Relaxed structures: CdSc2S4

In CdSc2S4, one Sc atom in 10 (site 2 of 2) was replaced by Zn or Pb. All runs used one cell of 35 atoms, in which the atoms and the lattice relaxed.

Zn substituting for Sc (site 2 of 2) in CdSc2S4 (I-4), 1 in 10, spin-polarized, relaxed in PBE (VASP):
{"group": "I-4", "cell": {"a": 12.887, "c": 11.473}, "sites": [["Cd", "2a", 0, 0, 0], ["Cd", "8g", 0.1009, 0.2959, 0.5017], ["S", "8g", 0.0448, 0.6492, 0.8729], ["S", "8g", 0.0507, 0.1385, 0.6225], ["S", "8g", 0.0518, 0.1552, 0.1278], ["S", "8g", 0.0549, 0.6514, 0.3732], ["S", "8g", 0.2424, 0.2482, 0.8708], ["Sc", "2d", 0, 0.5, 0.75], ["Sc", "8g", 0.0978, 0.8019, 0.2513], ["Sc", "8g", 0.1, 0.3001, 0.0001], ["Zn", "2b", 0, 0, 0.5]]}

Pb substituting for Sc (site 2 of 2) in CdSc2S4 (I-4), 1 in 10, spin-polarized, relaxed in PBE (VASP):
{"group": "I-4", "cell": {"a": 13.027, "c": 11.518}, "sites": [["Cd", "2a", 0, 0, 0], ["Cd", "8g", 0.1001, 0.3028, 0.5061], ["Pb", "2b", 0, 0, 0.5], ["S", "8g", 0.0391, 0.649, 0.8722], ["S", "8g", 0.0468, 0.1572, 0.1256], ["S", "8g", 0.0511, 0.1558, 0.6436], ["S", "8g", 0.0561, 0.6543, 0.3765], ["S", "8g", 0.2481, 0.2487, 0.8762], ["Sc", "2d", 0, 0.5, 0.75], ["Sc", "8g", 0.1017, 0.7966, 0.2464], ["Sc", "8g", 0.1027, 0.2992, 0]]}
